Relaxed structures: SnGeS2

In SnGeS2, every Ge atom was replaced by Cd or Pb. Each began in the structure of SnGeS2, and the atoms and the lattice relaxed within its symmetry.

SnGeS2 (Pm), relaxed in rev-vdW-DF2 (Quantum ESPRESSO):
{"group": "Pm", "cell": {"a": 4.535, "b": 3.8, "c": 5.739, "beta": 108.59}, "sites": [["Ge", "1b", 0.5382, 0.5, 0.3654], ["S", "1a", 0.9017, 0, 0.5029], ["S", "1b", 0.5884, 0.5, 0.9382], ["Sn", "1a", 0.0055, 0, 0.9916]]}

SnGeS2 (Pm), relaxed in LDA (VASP):
{"group": "Pm", "cell": {"a": 4.354, "b": 3.75, "c": 5.567, "beta": 109.29}, "sites": [["Ge", "1b", 0.5297, 0.5, 0.3658], ["S", "1a", 0.9039, 0, 0.5021], ["S", "1b", 0.5853, 0.5, 0.9313], ["Sn", "1a", 0.0149, 0, 0.9989]]}

SnCdS2 (P4/mmm), relaxed in r2SCAN+rVV10 (VASP):
{"group": "P4/mmm", "cell": {"a": 3.964, "c": 5.599}, "sites": [["Cd", "1c", 0.5, 0.5, 0], ["S", "1a", 0, 0, 0], ["S", "1d", 0.5, 0.5, 0.5], ["Sn", "1b", 0, 0, 0.5]]}

SnCdS2 (P4/mmm), relaxed in rev-vdW-DF2 (Quantum ESPRESSO):
{"group": "P4/mmm", "cell": {"a": 3.989, "c": 5.633}, "sites": [["Cd", "1c", 0.5, 0.5, 0], ["S", "1a", 0, 0, 0], ["S", "1d", 0.5, 0.5, 0.5], ["Sn", "1b", 0, 0, 0.5]]}

SnPbS2 (Pm), relaxed in r2SCAN+rVV10 (VASP):
{"group": "Pm", "cell": {"a": 4.227, "b": 4.095, "c": 6.018, "beta": 106.34}, "sites": [["Pb", "1b", 0.433, 0.5, 0.4301], ["S", "1a", 0.9372, 0, 0.5075], ["S", "1b", 0.6224, 0.5, 0.9149], ["Sn", "1a", 0.0413, 0, 0.9455]]}

SnPbS2 (Pm), relaxed in rev-vdW-DF2 (Quantum ESPRESSO):
{"group": "Pm", "cell": {"a": 4.213, "b": 4.15, "c": 6.015, "beta": 104.76}, "sites": [["Pb", "1b", 0.4391, 0.5, 0.4346], ["S", "1a", 0.9393, 0, 0.5], ["S", "1b", 0.6124, 0.5, 0.9188], ["Sn", "1a", 0.0429, 0, 0.9447]]}

SnPbS2 (Pm), relaxed in LDA (VASP):
{"group": "Pm", "cell": {"a": 4.113, "b": 4.055, "c": 5.876, "beta": 106.31}, "sites": [["Pb", "1b", 0.4263, 0.5, 0.4269], ["S", "1a", 0.9359, 0, 0.501], ["S", "1b", 0.6171, 0.5, 0.921], ["Sn", "1a", 0.0544, 0, 0.9492]]}

SnCdS2 (Pm), held on the lattice of SnGeS2, relaxed in r2SCAN+rVV10 (VASP):
{"group": "Pm", "cell": {"a": 4.628, "b": 3.765, "c": 5.677, "beta": 110.3}, "sites": [["Cd", "1b", 0.5361, 0.5, 0.3823], ["S", "1a", 0.9269, 0, 0.5257], ["S", "1b", 0.5849, 0.5, 0.9041], ["Sn", "1a", 0.986, 0, 0.986]]}

SnCdS2 (Pm), held on the lattice of SnGeS2, relaxed in rev-vdW-DF2 (Quantum ESPRESSO):
{"group": "Pm", "cell": {"a": 4.532, "b": 3.8, "c": 5.738, "beta": 108.55}, "sites": [["Cd", "1b", 0.5295, 0.5, 0.4202], ["S", "1a", 0.9257, 0, 0.5004], ["S", "1b", 0.5773, 0.5, 0.9021], ["Sn", "1a", 0.0013, 0, 0.9754]]}

SnCdS2 (Pm), held on the lattice of SnGeS2, relaxed in LDA (VASP):
{"group": "Pm", "cell": {"a": 4.351, "b": 3.746, "c": 5.565, "beta": 109.2}, "sites": [["Cd", "1b", 0.5153, 0.5, 0.4101], ["S", "1a", 0.9307, 0, 0.5035], ["S", "1b", 0.5768, 0.5, 0.9029], ["Sn", "1a", 0.0109, 0, 0.9816]]}
